Crystal record: MnPd4In5 (P4/mmm)

This crystal was derived from CoPd4Al5 (P4/mmm) by replacing Al by In, then replacing Co by Mn.

Method
The geometry is from PBEsol (VASP, 500 eV cutoff) under symmetry constraints. Single-point runs followed with r2SCAN (VASP).

Computing times, on virtual CPUs of a shared Intel Xeon server
Method | k-points | One run
PBEsol (VASP) | 10×10×2 | not given
r2SCAN (VASP) | 10×10×2 | not given
PBEsol+DMFT (w2dynamics) | 12×12×2 | 6.2 min on 16 CPUs
One run is the wall time to compute the 10-atom cell from scratch, at fixed geometry with those k-points, plus any analysis of its bands, orbitals and charges, which differs between methods. DMFT's k-points and times are for primitive cells, which can have fewer atoms, and one run covers its bands and all the iterations of its loop.

The formation energy's elemental references include antiferromagnetic fcc Mn. The anisotropy is the energy with the spins across an axis, as a mean over such directions, less that with them along it. Here that axis is the crystal's main axis of symmetry. It is the spin-orbit part alone, with no dipolar or shape energy, for a perfectly ordered crystal at 0 K, from the magnetic force theorem on a finer k-mesh than the one listed (in the first method, 20×20×4). In tests on 17 metals, PBEsol gave the measured sign for 16, but came within a factor of two for only 10. The spins were started parallel, and another order may lie lower.

Properties
Property | PBEsol | r2SCAN
Formation energy (eV/atom) | −0.370 | n/a
Spin moment per atom (μB) | 0.31 | 0.36
Volume per atom (Å³) | 17.10 | n/a
Magnetocrystalline anisotropy (positive for an easy axis), in meV/atom | 0.025 | n/a
Magnetocrystalline anisotropy per volume (positive for an easy axis), in MJ/m³ | 0.23 | n/a

It has no band gap in PBEsol. Dynamical mean-field theory (PBEsol+DMFT in w2dynamics; U = 6 eV and J = 0.76 eV on Mn d) describes the paramagnet at 600 K. Such results depend on U and J. The paramagnet is a bad metal, in which d electrons of Mn scatter too strongly to form quasiparticles, so it has no mass enhancement. It has unscreened d moments of up to 3.2 μB.

Structure
data_MnPd4In5
_symmetry_space_group_name_H-M 'P4/mmm'
_symmetry_Int_Tables_number 123
_cell_length_a 3.189
_cell_length_b 3.189
_cell_length_c 16.806
_cell_angle_alpha 90
_cell_angle_beta 90
_cell_angle_gamma 90
loop_
_atom_site_label
_atom_site_fract_x
_atom_site_fract_y
_atom_site_fract_z
In1 0.5 0.5 0.5
In2 0.5 0.5 0.1007
In3 0.5 0.5 0.3004
Mn1 0 0 0
Pd1 0 0 0.2005
Pd2 0 0 0.3999